Relaxed structures: HfZrMo4

In HfZrMo4 at 10 GPa, every Hf atom was replaced by Sc, Ti or Ta. Each began in the structure of HfZrMo4, and the atoms and the lattice relaxed at 10 GPa within its symmetry.

ScZrMo4 (F-43m), at 10 GPa, relaxed in PBEsol:
{"group": "F-43m", "cell": {"a": 7.395}, "sites": [["Mo", "16e", 0.1249, 0.1249, 0.1249], ["Sc", "4d", 0.25, 0.25, 0.75], ["Zr", "4b", 0, 0, 0.5]]}

TiZrMo4 (F-43m), at 10 GPa, relaxed in PBEsol:
{"group": "F-43m", "cell": {"a": 7.327}, "sites": [["Mo", "16e", 0.1249, 0.1249, 0.1249], ["Ti", "4d", 0.25, 0.25, 0.75], ["Zr", "4b", 0, 0, 0.5]]}

TaZrMo4 (F-43m), at 10 GPa, relaxed in PBEsol:
{"group": "F-43m", "cell": {"a": 7.348}, "sites": [["Mo", "16e", 0.1248, 0.1248, 0.1248], ["Ta", "4d", 0.25, 0.25, 0.75], ["Zr", "4b", 0, 0, 0.5]]}
